Relaxed structures: GaP

In GaP, one Ga atom in 16 was replaced by Ge or Cd. All runs used one cell of 32 atoms, in which the atoms and the lattice relaxed.

Ge substituting for Ga in GaP (F-43m), 1 in 16, relaxed in PBEsol (VASP):
{"group": "I-43m", "cell": {"a": 10.883}, "sites": [["Ga", "6b", 0, 0, 0.5], ["Ga", "24g", 0.0016, 0.2505, 0.7495], ["Ge", "2a", 0, 0, 0], ["P", "8c", 0.1263, 0.1263, 0.1263], ["P", "24g", 0.1246, 0.3748, 0.3748]]}

Cd substituting for Ga in GaP (F-43m), 1 in 16, relaxed in PBEsol (VASP):
{"group": "I-43m", "cell": {"a": 10.916}, "sites": [["Cd", "2a", 0, 0, 0], ["Ga", "6b", 0, 0, 0.5], ["Ga", "24g", 0.0016, 0.2514, 0.2514], ["P", "8c", 0.1315, 0.1315, 0.1315], ["P", "24g", 0.1236, 0.1236, 0.6257]]}
